Relaxed structures: BiTaO4

In BiTaO4, one Bi atom in 4 (site 2 of 2) was replaced by K or Lu. All runs used one cell of 24 atoms, in which the atoms and the lattice relaxed.

K substituting for Bi (site 2 of 2) in BiTaO4 (P-1), 1 in 4, relaxed in HSE06:
24
Lattice="5.4332 -0.0198 0.0047 -0.4675 7.9746 0.0785 0.0071 -1.6634 7.4559" pbc="T T T"
O 1.68 5.272 0.452
Bi 3.431 6.9 0.89
O 5.146 0.884 1.25
Ta 3.805 2.395 1.534
O 2.546 0.655 1.628
O 4.863 3.956 1.611
O 2.186 3.169 2.179
Ta 1.11 4.805 2.325
O -0.042 6.518 2.411
O 2.542 5.968 2.825
Bi 0.875 0.47 2.979
O 4.657 1.949 3.394
O 0.759 4.443 4.169
O 2.296 0.615 4.437
O 4.98 -0.239 4.642
Bi 3.875 5.617 4.642
Ta 3.902 1.541 5.238
O 2.899 3.093 5.39
O 0.126 2.331 5.879
Ta 1.126 3.98 6.079
O 2.364 5.61 6.19
O -0.318 5.076 6.568
K 1.231 -0.291 6.696
O 3.634 0.783 7.061

K substituting for Bi (site 2 of 2) in BiTaO4 (P-1), 1 in 4, relaxed in PBEsol:
24
Lattice="5.4361 -0.0164 0.0014 -0.4631 7.8898 0.1005 0.0016 -1.6254 7.458" pbc="T T T"
O 1.707 5.155 0.47
Bi 3.488 6.791 0.912
O 5.125 0.917 1.205
Ta 3.772 2.389 1.548
O 2.584 0.623 1.603
O 4.79 4.001 1.61
O 2.093 3.052 2.226
Ta 1.076 4.754 2.342
O -0.045 6.468 2.41
O 2.538 5.877 2.857
Bi 0.9 0.54 2.975
O 4.631 2.001 3.385
O 0.713 4.409 4.197
O 2.354 0.584 4.469
O 5.005 -0.197 4.656
Bi 3.89 5.546 4.665
Ta 3.915 1.531 5.243
O 2.929 3.13 5.351
O 0.171 2.288 5.881
Ta 1.157 3.942 6.103
O 2.368 5.58 6.23
O -0.309 5.031 6.614
K 1.243 -0.278 6.696
O 3.602 0.84 7.071

K substituting for Bi (site 2 of 2) in BiTaO4 (P-1), 1 in 4, relaxed in r2SCAN:
24
Lattice="5.4512 -0.018 0.0003 -0.4666 7.9217 0.086 0.0005 -1.6459 7.4694" pbc="T T T"
O 1.696 5.201 0.456
Bi 3.476 6.831 0.897
O 5.152 0.904 1.228
Ta 3.798 2.391 1.54
O 2.577 0.627 1.609
O 4.832 3.982 1.603
O 2.136 3.095 2.201
Ta 1.092 4.772 2.337
O -0.043 6.484 2.409
O 2.543 5.915 2.838
Bi 0.898 0.508 2.981
O 4.643 1.982 3.394
O 0.743 4.413 4.185
O 2.338 0.579 4.462
O 5.006 -0.222 4.654
Bi 3.886 5.574 4.654
Ta 3.919 1.532 5.248
O 2.918 3.101 5.385
O 0.149 2.3 5.889
Ta 1.141 3.956 6.102
O 2.371 5.59 6.212
O -0.312 5.052 6.597
K 1.232 -0.273 6.713
O 3.627 0.801 7.075

K substituting for Bi (site 2 of 2) in BiTaO4 (P-1), 1 in 4, relaxed in r2SCAN+rVV10:
24
Lattice="5.4323 -0.0175 -0.0021 -0.4646 7.8432 0.0982 -0.0029 -1.6181 7.4501" pbc="T T T"
O 1.709 5.109 0.466
Bi 3.489 6.741 0.907
O 5.135 0.916 1.215
Ta 3.765 2.375 1.541
O 2.577 0.607 1.596
O 4.768 3.993 1.593
O 2.08 3.017 2.229
Ta 1.07 4.727 2.34
O -0.041 6.441 2.413
O 2.527 5.851 2.846
Bi 0.906 0.546 2.967
O 4.632 1.995 3.379
O 0.721 4.371 4.189
O 2.339 0.57 4.449
O 4.996 -0.202 4.633
Bi 3.873 5.514 4.649
Ta 3.914 1.515 5.238
O 2.924 3.101 5.355
O 0.167 2.262 5.884
Ta 1.15 3.923 6.098
O 2.365 5.555 6.214
O -0.304 5.014 6.603
K 1.223 -0.26 6.692
O 3.592 0.812 7.058

Lu substituting for Bi (site 2 of 2) in BiTaO4 (P-1), 1 in 4, relaxed in HSE06:
24
Lattice="5.4861 -0.0215 -0.0037 -0.4735 7.7153 0.0343 -0.0041 -1.651 7.5152" pbc="T T T"
O 1.642 5.166 0.423
O 5.298 1.088 0.9
Bi 3.564 6.594 0.883
O 2.617 0.54 1.257
Ta 3.841 2.324 1.428
O 4.888 3.866 1.609
O 2.147 3.057 2.123
Ta 1.113 4.696 2.341
O -0.074 6.374 2.479
O 2.574 5.852 2.771
Bi 1.114 0.62 2.905
O 4.22 1.646 3.336
O 0.759 4.267 4.164
Bi 3.947 5.455 4.702
O 2.388 0.182 4.807
O 5.115 -0.283 5.227
Ta 3.875 1.314 5.213
O 2.889 2.991 5.4
O 0.067 2.217 5.955
Ta 1.192 3.717 6.073
O 2.404 5.486 6.237
O -0.146 5.098 6.507
Lu 1.426 -0.617 6.688
O 3.241 0.863 7.123

Lu substituting for Bi (site 2 of 2) in BiTaO4 (P-1), 1 in 4, relaxed in PBEsol:
24
Lattice="5.4582 -0.0151 0.005 -0.4623 7.6726 0.0579 0.006 -1.6181 7.4877" pbc="T T T"
O 1.67 5.099 0.453
O 5.265 1.094 0.876
Bi 3.602 6.567 0.881
O 2.597 0.553 1.244
Ta 3.811 2.318 1.428
O 4.833 3.892 1.598
O 2.106 3.004 2.172
Ta 1.101 4.674 2.346
O -0.094 6.339 2.499
O 2.555 5.822 2.819
Bi 1.109 0.655 2.931
O 4.242 1.671 3.328
O 0.708 4.231 4.181
Bi 3.95 5.424 4.662
O 2.397 0.199 4.787
O 5.134 -0.254 5.209
Ta 3.891 1.332 5.216
O 2.925 3.041 5.362
O 0.106 2.189 5.982
Ta 1.215 3.721 6.077
O 2.397 5.49 6.238
O -0.131 5.08 6.554
Lu 1.433 -0.582 6.668
O 3.201 0.917 7.096

Lu substituting for Bi (site 2 of 2) in BiTaO4 (P-1), 1 in 4, relaxed in r2SCAN:
24
Lattice="5.4851 -0.0195 -0.0017 -0.4707 7.6957 0.0315 -0.002 -1.6494 7.5132" pbc="T T T"
O 1.655 5.136 0.429
O 5.294 1.096 0.877
Bi 3.593 6.582 0.867
O 2.611 0.543 1.247
Ta 3.837 2.323 1.417
O 4.872 3.88 1.601
O 2.138 3.04 2.137
Ta 1.111 4.687 2.342
O -0.081 6.364 2.482
O 2.567 5.846 2.789
Bi 1.125 0.638 2.924
O 4.229 1.646 3.331
O 0.745 4.239 4.168
Bi 3.945 5.422 4.671
O 2.392 0.172 4.801
O 5.125 -0.291 5.224
Ta 3.887 1.307 5.212
O 2.908 2.996 5.389
O 0.087 2.181 5.97
Ta 1.2 3.702 6.078
O 2.404 5.478 6.233
O -0.141 5.074 6.527
Lu 1.424 -0.613 6.686
O 3.221 0.875 7.115

Lu substituting for Bi (site 2 of 2) in BiTaO4 (P-1), 1 in 4, relaxed in r2SCAN+rVV10:
24
Lattice="5.4661 -0.0171 -0.0012 -0.466 7.6431 0.0356 -0.0019 -1.6341 7.4862" pbc="T T T"
O 1.666 5.089 0.437
O 5.274 1.098 0.863
Bi 3.598 6.533 0.858
O 2.6 0.542 1.241
Ta 3.819 2.312 1.414
O 4.834 3.887 1.586
O 2.115 3.007 2.142
Ta 1.1 4.664 2.332
O -0.087 6.33 2.482
O 2.55 5.818 2.796
Bi 1.127 0.655 2.927
O 4.228 1.651 3.318
O 0.726 4.192 4.159
Bi 3.928 5.369 4.637
O 2.394 0.169 4.776
O 5.116 -0.297 5.195
Ta 3.888 1.298 5.201
O 2.922 2.997 5.365
O 0.115 2.132 5.973
Ta 1.203 3.679 6.06
O 2.396 5.449 6.212
O -0.141 5.031 6.522
Lu 1.413 -0.59 6.662
O 3.196 0.889 7.086
